Relaxed structures from a DFT study of interstitial Fe in GaN (P63mc)

They can include metastable forms and reference structures, such as a clean host or a free molecule. Learned potentials proposed many of the starting structures, and made any amorphous part.

A periodic cell (FeGa70N70, atomic moments summing to 1.9 μB), relaxed in r2SCAN:
141
Lattice="9.5516 5.5146 -5.1844 3.1839 11.0292 5.1844 11.1435 -2.7573 5.1844" pbc="T T T"
Fe 9.603 5.556 -3.588
N 7.86 4.532 -3.272
N 11.242 4.466 -3.289
N 9.495 7.508 -3.29
Ga 6.324 3.651 -2.584
Ga 9.551 3.566 -2.5
Ga 7.861 6.489 -2.496
Ga 11.25 6.496 -2.47
N 1.618 0.934 -0.677
N 6.358 3.67 -0.63
N 9.55 3.651 -0.585
N 12.742 3.671 -0.635
N 15.917 3.673 -0.636
N 7.935 6.445 -0.582
N 11.173 6.45 -0.564
N 14.334 6.432 -0.629
N 9.551 9.198 -0.634
N 12.738 9.195 -0.629
N 11.14 11.948 -0.636
Ga 3.186 1.839 0.005
Ga 6.367 1.833 0.009
Ga 9.548 1.808 0.023
Ga 12.74 1.833 -0.004
Ga 4.771 4.597 0.009
Ga 7.948 4.589 0.007
Ga 11.151 4.586 0.008
Ga 14.328 4.593 0.007
Ga 17.51 4.594 0.002
Ga 6.338 7.365 0.025
Ga 9.547 7.364 0.008
Ga 12.768 7.371 0.043
Ga 15.925 7.355 0.005
Ga 7.957 10.116 -0.004
Ga 11.142 10.112 0.007
Ga 14.332 10.114 0.005
Ga 12.733 12.868 0.003
N 12.734 1.841 1.945
N 19.088 7.383 1.949
N 7.96 10.108 1.945
N 17.51 10.11 1.948
N 15.937 12.84 1.949
N 4.801 -0.922 1.957
N 6.377 1.838 1.961
N 9.546 1.833 1.962
N 15.894 1.834 1.953
N 3.221 1.859 1.965
N 1.602 4.622 1.957
N 4.779 4.604 1.96
N 7.953 4.593 1.956
N 11.139 4.593 1.956
N 14.315 4.598 1.956
N 17.466 4.611 1.957
N 6.359 7.352 1.963
N 9.547 7.351 1.956
N 12.743 7.358 1.98
N 15.914 7.357 1.955
N 11.139 10.099 1.956
N 14.328 10.104 1.955
N 9.534 12.847 1.953
N 12.727 12.821 1.957
Ga 4.799 0.912 2.603
Ga 7.962 0.913 2.601
Ga 11.145 0.928 2.575
Ga 14.314 0.914 2.596
Ga 3.188 3.701 2.603
Ga 6.366 3.676 2.598
Ga 9.546 3.675 2.588
Ga 12.729 3.675 2.591
Ga 15.893 3.668 2.594
Ga 4.771 6.44 2.601
Ga 7.955 6.431 2.588
Ga 11.141 6.433 2.589
Ga 14.332 6.432 2.6
Ga 17.507 6.451 2.591
Ga 20.689 6.498 2.599
Ga 6.375 9.189 2.576
Ga 9.546 9.187 2.591
Ga 12.736 9.197 2.6
Ga 15.921 9.192 2.59
Ga 19.101 9.207 2.586
Ga 7.948 11.939 2.596
Ga 11.123 11.931 2.594
Ga 14.339 11.937 2.591
Ga 17.523 11.939 2.586
Ga 15.969 14.669 2.598
N 9.528 -1.829 4.504
N 11.147 0.955 4.515
N 6.367 3.675 4.549
N 9.548 3.679 4.539
N 12.734 3.677 4.54
N 15.913 3.673 4.545
N 7.961 6.429 4.539
N 11.141 6.431 4.539
N 14.328 6.43 4.548
N 17.51 6.435 4.544
N 3.18 9.166 4.505
N 6.399 9.176 4.516
N 9.552 9.188 4.54
N 12.733 9.192 4.548
N 15.921 9.191 4.541
N 19.101 9.191 4.536
N 11.139 11.944 4.545
N 14.329 11.945 4.544
N 17.511 11.946 4.536
N 20.669 11.933 4.515
N 7.96 0.918 4.552
N 14.327 0.921 4.551
N 4.776 6.433 4.552
N 7.961 11.946 4.552
Ga 11.14 -0.877 5.11
Ga 4.809 10.087 5.113
Ga 22.257 12.85 5.12
Ga 9.551 1.845 5.183
Ga 12.738 1.846 5.189
Ga 7.96 4.596 5.182
Ga 11.141 4.594 5.176
Ga 14.321 4.591 5.18
Ga 6.373 7.349 5.183
Ga 9.549 7.352 5.175
Ga 12.732 7.351 5.172
Ga 15.917 7.355 5.176
Ga 7.966 10.108 5.189
Ga 11.136 10.107 5.179
Ga 14.328 10.107 5.176
Ga 17.514 10.112 5.175
Ga 20.688 10.106 5.185
Ga 19.096 12.863 5.185
N 11.144 4.596 7.126
N 14.329 4.594 7.126
N 9.551 7.354 7.126
N 12.732 7.352 7.121
N 15.923 7.353 7.127
N 11.141 10.114 7.126
N 14.329 10.115 7.127
N 17.516 10.114 7.123
Ga 14.326 6.431 7.748
Ga 12.731 9.193 7.747
Ga 15.927 9.196 7.749
Ga 12.738 3.695 7.78
Ga 11.137 6.431 7.753
Ga 9.567 9.185 7.78

A periodic cell (FeGa70N70, charge +1, atomic moments summing to 2.9 μB), relaxed in r2SCAN:
141
Lattice="9.5516 5.5146 -5.1844 3.1839 11.0292 5.1844 11.1435 -2.7573 5.1844" pbc="T T T"
N 7.961 4.596 -3.233
N 11.141 4.589 -3.232
N 9.558 7.35 -3.227
Ga 6.368 3.685 -2.592
Ga 9.55 3.678 -2.59
Ga 7.959 6.43 -2.612
Ga 11.165 6.422 -2.627
N 11.219 6.393 -0.672
N 1.591 0.915 -0.639
N 6.364 3.674 -0.639
N 9.555 3.675 -0.638
N 12.744 3.668 -0.647
N 15.922 3.677 -0.638
N 7.959 6.418 -0.647
N 14.344 6.431 -0.644
N 9.569 9.2 -0.65
N 12.74 9.189 -0.64
N 11.144 11.953 -0.64
Ga 6.242 7.281 -0.106
Ga 9.674 7.285 -0.11
Ga 3.184 1.833 -0.005
Ga 6.372 1.835 0.004
Ga 9.554 1.835 -0.001
Ga 12.735 1.838 -0.005
Ga 4.758 4.562 -0.002
Ga 7.959 4.578 0
Ga 11.159 4.566 0
Ga 14.328 4.595 -0.009
Ga 17.512 4.597 -0.005
Ga 12.774 7.356 0.001
Ga 15.926 7.353 -0.001
Ga 11.16 10.12 0
Ga 14.331 10.109 0.004
Ga 12.736 12.871 0.005
Fe 7.959 8.27 1.063
N 3.193 1.838 1.945
N 12.735 1.839 1.948
N 15.917 1.829 1.942
N 1.592 4.597 1.948
N 4.768 4.585 1.948
N 11.145 4.592 1.949
N 14.317 4.6 1.942
N 4.775 -0.92 1.957
N 6.37 1.832 1.953
N 9.554 1.835 1.951
N 7.958 4.568 1.952
N 17.505 4.593 1.956
N 6.328 7.33 1.979
N 9.584 7.336 1.983
N 12.745 7.354 1.951
N 15.919 7.355 1.951
N 19.103 7.361 1.957
N 7.961 10.147 1.981
N 11.169 10.126 1.952
N 14.333 10.11 1.954
N 17.503 10.113 1.953
N 9.558 12.877 1.951
N 12.738 12.874 1.954
N 15.914 12.865 1.954
Ga 4.781 0.916 2.591
Ga 7.964 0.921 2.597
Ga 11.144 0.921 2.589
Ga 14.323 0.922 2.587
Ga 3.177 3.67 2.592
Ga 6.356 3.662 2.592
Ga 9.561 3.663 2.592
Ga 12.735 3.672 2.587
Ga 15.897 3.665 2.551
Ga 4.739 6.413 2.599
Ga 11.174 6.42 2.601
Ga 14.334 6.432 2.592
Ga 17.507 6.437 2.573
Ga 20.699 6.437 2.571
Ga 12.752 9.191 2.596
Ga 15.919 9.19 2.595
Ga 19.103 9.217 2.558
Ga 14.325 11.947 2.594
Ga 7.962 11.983 2.6
Ga 11.151 11.964 2.596
Ga 17.507 11.953 2.588
Ga 15.92 14.701 2.588
Ga 7.957 6.346 2.66
Ga 6.291 9.233 2.659
Ga 9.63 9.237 2.663
N 11.143 0.919 4.545
N 14.316 0.907 4.538
N 15.844 3.633 4.508
N 6.366 3.675 4.542
N 9.548 3.678 4.545
N 12.719 3.672 4.538
N 4.769 6.429 4.546
N 11.148 6.435 4.547
N 14.324 6.431 4.546
N 17.498 6.441 4.538
N 3.182 9.189 4.542
N 12.737 9.192 4.546
N 15.92 9.194 4.547
N 19.106 9.275 4.513
N 11.146 11.949 4.546
N 14.328 11.948 4.544
N 7.963 11.95 4.546
N 17.509 11.959 4.538
N 20.702 11.963 4.541
N 9.556 -1.835 4.55
N 7.965 0.921 4.55
N 7.959 6.427 4.577
N 6.363 9.193 4.576
N 9.562 9.196 4.58
Ga 19.105 7.493 5.076
Ga 11.146 -0.916 5.181
Ga 9.554 1.839 5.181
Ga 12.733 1.837 5.179
Ga 7.954 4.581 5.195
Ga 11.139 4.598 5.18
Ga 14.289 4.597 5.183
Ga 6.357 7.346 5.194
Ga 9.559 7.35 5.196
Ga 12.735 7.359 5.189
Ga 15.904 7.362 5.185
Ga 4.761 10.112 5.195
Ga 7.961 10.118 5.196
Ga 11.16 10.12 5.207
Ga 14.325 10.114 5.184
Ga 17.493 10.138 5.185
Ga 20.717 10.142 5.186
Ga 19.103 12.868 5.175
Ga 22.291 12.874 5.184
N 11.147 4.605 7.13
N 14.314 4.595 7.133
N 9.55 7.354 7.141
N 12.731 7.36 7.138
N 15.894 7.366 7.137
N 11.147 10.113 7.15
N 14.325 10.115 7.136
N 17.508 10.114 7.134
Ga 12.725 3.676 7.776
Ga 11.143 6.442 7.776
Ga 14.308 6.433 7.777
Ga 9.553 9.193 7.779
Ga 12.739 9.196 7.782
Ga 15.912 9.207 7.777

A periodic cell (FeGa70N70, charge +3, atomic moments summing to 4.6 μB), relaxed in r2SCAN:
141
Lattice="9.5516 5.5146 -5.1844 3.1839 11.0292 5.1844 11.1435 -2.7573 5.1844" pbc="T T T"
Fe 9.548 5.519 -3.997
N 7.996 4.618 -3.26
N 11.104 4.623 -3.258
N 9.554 7.307 -3.256
Ga 6.328 3.655 -2.591
Ga 9.55 3.512 -2.47
Ga 7.813 6.516 -2.468
Ga 11.292 6.519 -2.466
N 6.376 3.681 -0.658
N 12.728 3.687 -0.66
N 9.558 9.179 -0.66
N 1.58 0.912 -0.626
N 9.553 3.67 -0.595
N 15.918 3.674 -0.642
N 7.955 6.437 -0.594
N 11.158 6.441 -0.59
N 14.333 6.438 -0.638
N 12.742 9.192 -0.638
N 11.141 11.947 -0.643
Ga 6.373 1.838 -0.001
Ga 9.542 1.807 0.023
Ga 12.731 1.842 -0.014
Ga 3.211 1.854 0.001
Ga 4.779 4.6 -0.001
Ga 7.947 4.588 0.031
Ga 11.158 4.592 0.033
Ga 14.325 4.606 0.001
Ga 17.485 4.609 0.001
Ga 6.336 7.361 0.024
Ga 9.556 7.367 0.033
Ga 12.771 7.373 0.042
Ga 15.922 7.36 0.009
Ga 7.961 10.104 -0.014
Ga 11.152 10.103 0.001
Ga 14.334 10.109 0.008
Ga 12.734 12.837 0
N 4.771 -0.908 1.947
N 6.381 1.844 1.946
N 15.925 1.842 1.942
N 3.226 1.863 1.948
N 12.75 1.855 1.935
N 1.599 4.586 1.947
N 4.787 4.605 1.947
N 14.317 4.605 1.948
N 17.471 4.616 1.949
N 19.104 7.338 1.944
N 7.98 10.116 1.935
N 11.146 10.099 1.948
N 12.732 12.825 1.949
N 9.557 12.873 1.942
N 15.906 12.877 1.944
N 9.544 1.845 1.955
N 7.955 4.594 1.957
N 11.139 4.597 1.963
N 6.369 7.345 1.956
N 9.55 7.35 1.963
N 12.739 7.356 1.975
N 15.915 7.359 1.958
N 14.33 10.105 1.958
N 17.509 10.11 1.953
Ga 11.151 0.963 2.539
Ga 6.408 9.178 2.54
Ga 4.815 0.926 2.602
Ga 7.961 0.921 2.594
Ga 14.323 0.921 2.584
Ga 3.209 3.708 2.602
Ga 6.368 3.677 2.601
Ga 9.545 3.684 2.595
Ga 12.734 3.687 2.593
Ga 15.879 3.678 2.595
Ga 4.777 6.435 2.594
Ga 7.962 6.426 2.595
Ga 11.146 6.437 2.603
Ga 14.329 6.439 2.603
Ga 17.493 6.463 2.599
Ga 20.699 6.477 2.591
Ga 9.559 9.187 2.592
Ga 12.739 9.191 2.603
Ga 15.92 9.192 2.597
Ga 19.098 9.191 2.583
Ga 7.958 11.946 2.584
Ga 11.124 11.915 2.595
Ga 14.343 11.92 2.599
Ga 17.508 11.945 2.583
Ga 15.958 14.689 2.59
N 7.964 0.915 4.546
N 14.328 0.917 4.539
N 11.15 1.02 4.504
N 6.368 3.676 4.547
N 9.546 3.687 4.54
N 12.743 3.69 4.541
N 15.914 3.674 4.541
N 4.775 6.438 4.546
N 7.967 6.423 4.54
N 17.511 6.427 4.548
N 6.457 9.146 4.504
N 9.568 9.19 4.541
N 19.091 9.175 4.534
N 7.959 11.949 4.539
N 11.139 11.944 4.541
N 17.492 11.945 4.534
N 20.606 11.896 4.5
N 14.322 11.951 4.548
N 9.568 -1.847 4.562
N 11.143 6.433 4.552
N 14.331 6.436 4.558
N 3.185 9.207 4.56
N 12.739 9.192 4.558
N 15.918 9.19 4.554
Ga 11.147 -0.76 4.981
Ga 4.913 10.033 4.986
Ga 22.149 12.786 4.979
Ga 9.526 1.873 5.178
Ga 12.768 1.877 5.182
Ga 7.958 4.595 5.186
Ga 11.142 4.594 5.172
Ga 14.326 4.603 5.186
Ga 6.385 7.314 5.178
Ga 9.55 7.352 5.172
Ga 12.732 7.351 5.179
Ga 15.919 7.355 5.179
Ga 8.008 10.118 5.182
Ga 11.149 10.105 5.186
Ga 14.329 10.109 5.179
Ga 17.509 10.109 5.172
Ga 20.674 10.065 5.176
Ga 19.055 12.871 5.176
N 11.14 4.578 7.122
N 14.326 4.595 7.145
N 9.534 7.36 7.122
N 11.142 10.11 7.145
N 17.513 10.112 7.135
N 12.725 7.348 7.152
N 15.931 7.348 7.152
N 14.328 10.124 7.152
Ga 11.105 6.412 7.715
Ga 14.327 6.429 7.736
Ga 12.731 9.194 7.736
Ga 15.925 9.195 7.733
Ga 12.73 3.679 7.773
Ga 9.55 9.187 7.773

A periodic cell (FeGa36N36, charge +1, atomic moments summing to 2.8 μB), relaxed in r2SCAN:
73
Lattice="9.5516 0 0 4.7758 8.2719 0 0 0 10.3689" pbc="T T T"
Ga 6.365 1.855 0.018
Ga 9.558 1.856 0.019
Ga 7.962 4.615 0.014
N 3.182 1.836 1.941
N 4.782 4.59 1.925
N 11.131 4.591 1.927
N 6.399 7.388 1.918
N 9.513 7.389 1.92
N 12.732 7.38 1.913
N 6.365 1.847 1.965
N 9.548 1.846 1.966
N 7.956 4.611 1.963
Ga 3.18 3.658 2.534
Ga 4.833 6.461 2.46
Ga 11.08 6.462 2.463
Ga 1.59 0.937 2.588
Ga 4.772 0.937 2.589
Ga 7.956 0.924 2.582
Ga 6.368 3.685 2.586
Ga 9.544 3.684 2.586
Ga 7.956 6.446 2.594
Fe 12.741 5.719 4.164
N 1.594 0.939 4.542
N 4.774 0.938 4.543
N 7.96 0.952 4.545
N 3.183 3.682 4.545
N 6.404 3.651 4.539
N 9.516 3.652 4.54
N 4.929 6.392 4.487
N 7.961 6.441 4.544
N 10.998 6.396 4.49
Ga 3.184 1.833 5.192
Ga 6.365 1.841 5.194
Ga 9.554 1.841 5.195
Ga 7.959 4.608 5.189
Ga 6.408 7.385 5.192
Ga 9.512 7.385 5.193
Ga 4.902 4.518 5.294
Ga 11.018 4.522 5.289
Ga 12.727 7.537 5.371
N 3.179 1.85 7.135
N 6.366 1.85 7.141
N 9.546 1.85 7.141
N 7.955 4.602 7.138
N 6.361 7.364 7.136
N 9.549 7.365 7.137
N 4.787 4.595 7.191
N 11.126 4.596 7.188
N 12.729 7.393 7.244
Ga 1.586 0.934 7.779
Ga 4.773 0.935 7.779
Ga 7.955 0.975 7.832
Ga 3.179 3.674 7.796
Ga 6.386 3.675 7.815
Ga 9.526 3.676 7.813
Ga 4.788 6.444 7.803
Ga 7.955 6.439 7.772
Ga 11.121 6.443 7.806
N 1.591 0.943 9.722
N 4.78 0.942 9.722
N 3.185 3.686 9.733
N 6.38 3.687 9.746
N 9.544 3.687 9.746
N 4.785 6.449 9.741
N 7.962 6.442 9.715
N 11.138 6.449 9.743
N 7.962 0.956 9.755
Ga 4.782 4.601 10.346
Ga 11.141 4.601 10.348
Ga 6.386 7.379 10.34
Ga 9.537 7.379 10.342
Ga 12.737 7.381 10.335
Ga 3.185 1.847 10.36

A periodic cell (FeGa36N36, charge +2, atomic moments summing to 3.7 μB), relaxed in r2SCAN:
73
Lattice="9.5516 0 0 4.7758 8.2719 0 0 0 10.3689" pbc="T T T"
Fe 7.974 8.265 1.396
N 3.197 1.841 1.925
N 6.409 1.843 1.943
N 9.538 1.843 1.942
N 4.795 4.582 1.942
N 7.974 4.55 1.942
N 11.155 4.582 1.943
N 6.373 7.335 1.927
N 9.579 7.333 1.927
N 12.75 7.347 1.942
Ga 7.974 0.907 2.601
Ga 3.198 3.702 2.595
Ga 6.381 3.665 2.602
Ga 9.568 3.666 2.6
Ga 4.758 6.404 2.596
Ga 11.191 6.403 2.597
Ga 1.465 0.987 2.727
Ga 4.932 0.985 2.728
Ga 7.977 6.261 2.726
N 7.978 0.917 4.542
N 3.201 3.667 4.531
N 6.388 3.67 4.543
N 9.567 3.669 4.542
N 4.797 6.431 4.531
N 11.159 6.429 4.532
N 1.599 0.919 4.604
N 4.804 0.918 4.604
N 7.979 6.415 4.604
Ga 3.202 1.849 5.207
Ga 6.411 1.848 5.219
Ga 9.543 1.848 5.219
Ga 4.797 4.588 5.175
Ga 7.977 4.559 5.219
Ga 11.155 4.587 5.175
Ga 6.373 7.338 5.208
Ga 9.584 7.338 5.209
Ga 12.753 7.354 5.175
N 3.196 1.833 7.147
N 4.792 4.582 7.118
N 11.15 4.581 7.117
N 6.376 7.339 7.149
N 9.57 7.338 7.149
N 12.748 7.349 7.117
N 6.388 1.833 7.151
N 9.554 1.833 7.151
N 7.972 4.575 7.152
Ga 1.594 0.915 7.746
Ga 4.796 0.913 7.747
Ga 3.195 3.687 7.739
Ga 4.77 6.414 7.739
Ga 7.973 6.414 7.748
Ga 11.176 6.411 7.739
Ga 7.972 0.905 7.782
Ga 6.376 3.668 7.781
Ga 9.567 3.668 7.782
N 1.599 0.918 9.714
N 4.801 0.916 9.716
N 7.976 0.911 9.733
N 3.199 3.72 9.694
N 6.381 3.672 9.733
N 9.569 3.671 9.734
N 4.752 6.404 9.695
N 7.979 6.419 9.718
N 11.204 6.401 9.694
Ga 3.199 1.918 10.207
Ga 6.311 7.304 10.207
Ga 9.647 7.302 10.212
Ga 6.392 1.838 10.357
Ga 9.559 1.837 10.356
Ga 4.797 4.587 10.36
Ga 7.975 4.579 10.357
Ga 11.152 4.585 10.361
Ga 12.752 7.355 10.36

A periodic cell (FeGa36N36, charge +3, net moment 5 μB), relaxed in HSE06:
73
Lattice="9.5516 0 0 4.7758 8.2719 0 0 0 10.3689" pbc="T T T"
Ga 3.213 1.838 0.005
Ga 6.374 1.838 0.005
Ga 4.794 4.574 0.005
Fe 4.787 8.266 1.188
N 9.567 1.769 1.93
N 7.968 4.582 1.945
N 11.161 4.582 1.945
N 9.564 7.348 1.945
N 6.331 7.376 1.928
N 12.799 7.373 1.928
N 3.219 1.841 1.954
N 6.358 1.842 1.955
N 4.789 4.558 1.955
Ga 4.788 0.911 2.613
Ga 3.198 3.665 2.613
Ga 6.38 3.666 2.614
Ga 9.563 3.693 2.594
Ga 7.996 6.409 2.594
Ga 11.131 6.409 2.596
Ga 1.742 0.987 2.738
Ga 7.833 0.988 2.739
Ga 4.788 6.265 2.737
N 9.569 3.661 4.524
N 7.968 6.433 4.523
N 11.17 6.432 4.524
N 1.618 0.917 4.613
N 4.793 0.92 4.551
N 7.968 0.918 4.613
N 3.208 3.667 4.551
N 6.379 3.667 4.552
N 4.793 6.417 4.612
Ga 3.226 1.847 5.233
Ga 6.359 1.847 5.234
Ga 9.569 1.849 5.216
Ga 4.793 4.56 5.234
Ga 7.97 4.586 5.166
Ga 11.168 4.585 5.167
Ga 6.399 7.338 5.217
Ga 12.739 7.338 5.217
Ga 9.569 7.354 5.166
N 7.963 4.579 7.108
N 11.167 4.579 7.108
N 9.565 7.354 7.108
N 3.201 1.83 7.171
N 6.377 1.829 7.172
N 9.565 1.835 7.165
N 4.789 4.579 7.172
N 6.387 7.338 7.165
N 12.743 7.338 7.166
Ga 1.611 0.912 7.744
Ga 7.968 0.912 7.747
Ga 9.565 3.703 7.711
Ga 4.79 6.416 7.747
Ga 8.004 6.405 7.712
Ga 11.126 6.405 7.712
Ga 4.789 0.904 7.786
Ga 3.192 3.668 7.786
Ga 6.386 3.668 7.786
N 4.794 0.911 9.742
N 3.201 3.67 9.742
N 6.388 3.67 9.741
N 9.569 3.755 9.677
N 8.049 6.384 9.678
N 11.09 6.385 9.677
N 1.587 0.899 9.755
N 8.003 0.898 9.759
N 4.794 6.453 9.758
Ga 9.571 1.985 10.155
Ga 6.517 7.27 10.161
Ga 12.621 7.268 10.16
Ga 7.965 4.582 10.366
Ga 11.173 4.582 10.365
Ga 9.569 7.359 10.364

A periodic cell (FeGa36N36, charge +2, net moment 4 μB), relaxed in HSE06:
73
Lattice="9.5516 0 0 4.7758 8.2719 0 0 0 10.3689" pbc="T T T"
Fe 4.788 8.264 1.371
N 3.225 1.844 1.948
N 6.352 1.845 1.947
N 9.564 1.833 1.929
N 4.789 4.552 1.947
N 7.97 4.583 1.943
N 11.158 4.584 1.943
N 6.385 7.34 1.929
N 9.565 7.345 1.943
N 12.746 7.342 1.929
Ga 4.789 0.906 2.601
Ga 3.194 3.668 2.601
Ga 6.384 3.668 2.602
Ga 9.564 3.694 2.591
Ga 7.998 6.408 2.592
Ga 11.132 6.409 2.591
Ga 1.748 0.988 2.73
Ga 7.829 0.99 2.732
Ga 4.79 6.26 2.73
N 4.793 0.917 4.544
N 3.206 3.668 4.544
N 6.381 3.668 4.545
N 9.57 3.666 4.528
N 7.974 6.429 4.529
N 11.165 6.429 4.528
N 1.621 0.919 4.607
N 7.965 0.92 4.608
N 4.794 6.413 4.606
Ga 3.228 1.847 5.225
Ga 6.358 1.848 5.226
Ga 9.569 1.85 5.21
Ga 4.793 4.558 5.226
Ga 7.974 4.587 5.172
Ga 11.165 4.587 5.171
Ga 6.4 7.337 5.209
Ga 12.738 7.338 5.209
Ga 9.569 7.351 5.171
N 7.965 4.58 7.114
N 11.165 4.58 7.113
N 9.564 7.351 7.113
N 3.205 1.833 7.156
N 6.371 1.833 7.157
N 9.565 1.834 7.152
N 4.789 4.574 7.158
N 6.386 7.339 7.151
N 12.743 7.339 7.151
Ga 1.614 0.913 7.748
Ga 7.964 0.914 7.747
Ga 9.565 3.692 7.729
Ga 4.789 6.413 7.749
Ga 7.995 6.411 7.729
Ga 11.134 6.41 7.729
Ga 4.788 0.904 7.784
Ga 3.193 3.668 7.784
Ga 6.385 3.668 7.785
N 1.613 0.914 9.721
N 4.794 0.91 9.737
N 7.974 0.915 9.72
N 3.2 3.671 9.736
N 6.388 3.671 9.737
N 9.569 3.725 9.685
N 4.793 6.425 9.722
N 8.025 6.399 9.685
N 11.114 6.399 9.685
Ga 9.569 1.93 10.206
Ga 6.472 7.297 10.207
Ga 12.666 7.297 10.204
Ga 3.208 1.835 10.359
Ga 6.378 1.836 10.359
Ga 4.793 4.581 10.36
Ga 7.972 4.586 10.36
Ga 11.167 4.585 10.359
Ga 9.569 7.352 10.359

A periodic cell (FeGa36N36, charge +1, net moment 3 μB), relaxed in HSE06:
73
Lattice="9.5516 0 0 4.7758 8.2719 0 0 0 10.3689" pbc="T T T"
Fe 7.957 8.247 1.048
N 6.38 1.824 1.94
N 9.531 1.824 1.94
N 4.769 4.57 1.938
N 7.955 4.553 1.94
N 11.14 4.571 1.939
N 12.729 7.327 1.938
N 3.18 1.841 1.964
N 6.332 7.311 1.962
N 9.571 7.315 1.965
Ga 7.955 0.893 2.584
Ga 3.179 3.668 2.589
Ga 6.361 3.654 2.585
Ga 9.548 3.654 2.586
Ga 4.755 6.4 2.589
Ga 11.152 6.402 2.589
Ga 1.514 0.934 2.651
Ga 4.845 0.938 2.654
Ga 7.953 6.326 2.652
N 7.96 0.9 4.531
N 3.183 3.658 4.533
N 6.369 3.655 4.533
N 9.55 3.655 4.533
N 4.771 6.411 4.533
N 11.145 6.412 4.533
N 1.584 0.902 4.568
N 4.784 0.904 4.571
N 7.959 6.405 4.569
Ga 3.183 1.826 5.177
Ga 6.382 1.826 5.19
Ga 9.538 1.825 5.19
Ga 4.778 4.573 5.164
Ga 7.959 4.561 5.191
Ga 11.139 4.573 5.164
Ga 6.358 7.327 5.177
Ga 9.559 7.328 5.178
Ga 12.734 7.337 5.164
N 3.178 1.817 7.131
N 6.37 1.818 7.133
N 9.542 1.817 7.134
N 4.778 4.565 7.11
N 7.955 4.565 7.135
N 11.13 4.566 7.11
N 6.359 7.325 7.13
N 9.549 7.325 7.131
N 12.729 7.337 7.109
Ga 1.582 0.896 7.745
Ga 4.778 0.898 7.741
Ga 3.178 3.669 7.719
Ga 4.755 6.4 7.717
Ga 7.954 6.404 7.745
Ga 11.154 6.399 7.718
Ga 7.955 0.895 7.768
Ga 6.363 3.652 7.769
Ga 9.546 3.652 7.768
N 1.585 0.901 9.711
N 4.788 0.906 9.705
N 7.961 0.896 9.722
N 3.182 3.722 9.674
N 6.366 3.658 9.723
N 9.552 3.656 9.722
N 4.715 6.378 9.671
N 7.958 6.408 9.712
N 11.2 6.378 9.673
Ga 3.187 1.947 10.241
Ga 6.246 7.264 10.246
Ga 9.667 7.271 10.238
Ga 6.375 1.822 10.357
Ga 9.546 1.82 10.358
Ga 4.781 4.57 10.36
Ga 7.959 4.571 10.357
Ga 11.134 4.57 10.361
Ga 12.734 7.34 10.36

A periodic cell (FeGa36N36, net moment 2 μB), relaxed in HSE06:
73
Lattice="9.5516 0 0 4.7758 8.2719 0 0 0 10.3689" pbc="T T T"
Fe 0.053 0.036 1.564
N 9.499 1.971 1.877
N 7.965 4.595 1.943
N 11.144 4.596 1.942
N 6.452 7.23 1.88
N 9.555 7.348 1.942
N 12.658 7.298 1.909
N 3.198 1.842 1.955
N 6.342 1.844 1.951
N 4.772 4.563 1.95
Ga 4.776 0.907 2.586
Ga 3.177 3.677 2.585
Ga 6.378 3.679 2.581
Ga 9.551 3.707 2.586
Ga 7.987 6.413 2.586
Ga 11.129 6.421 2.584
Ga 1.682 0.967 2.704
Ga 7.878 0.967 2.679
Ga 4.781 6.334 2.676
N 4.783 0.922 4.539
N 3.192 3.678 4.538
N 6.374 3.678 4.536
N 9.56 3.685 4.539
N 7.973 6.434 4.539
N 11.147 6.433 4.537
N 1.624 0.936 4.608
N 7.945 0.934 4.593
N 4.784 6.412 4.59
Ga 3.218 1.856 5.212
Ga 6.353 1.853 5.205
Ga 9.556 1.852 5.182
Ga 4.783 4.573 5.203
Ga 7.964 4.596 5.174
Ga 11.154 4.597 5.176
Ga 6.383 7.347 5.181
Ga 12.734 7.35 5.178
Ga 9.56 7.358 5.176
N 3.202 1.845 7.145
N 6.355 1.844 7.142
N 9.552 1.841 7.126
N 4.778 4.577 7.139
N 7.953 4.588 7.117
N 11.155 4.59 7.12
N 6.373 7.346 7.125
N 12.733 7.347 7.122
N 9.556 7.359 7.12
Ga 1.603 0.921 7.742
Ga 7.953 0.919 7.744
Ga 9.554 3.687 7.743
Ga 4.775 6.422 7.744
Ga 7.973 6.425 7.744
Ga 11.138 6.427 7.75
Ga 4.779 0.915 7.79
Ga 3.185 3.676 7.789
Ga 6.371 3.675 7.787
N 1.618 0.932 9.68
N 4.782 0.92 9.739
N 7.944 0.928 9.682
N 3.19 3.677 9.738
N 6.375 3.678 9.736
N 9.558 3.71 9.68
N 4.778 6.412 9.682
N 7.993 6.42 9.681
N 11.129 6.423 9.69
Ga 9.553 1.884 10.278
Ga 6.408 7.329 10.28
Ga 12.711 7.336 10.296
Ga 3.183 1.835 10.363
Ga 6.378 1.837 10.365
Ga 4.782 4.601 10.364
Ga 7.97 4.6 10.36
Ga 11.146 4.599 10.358
Ga 9.557 7.35 10.358
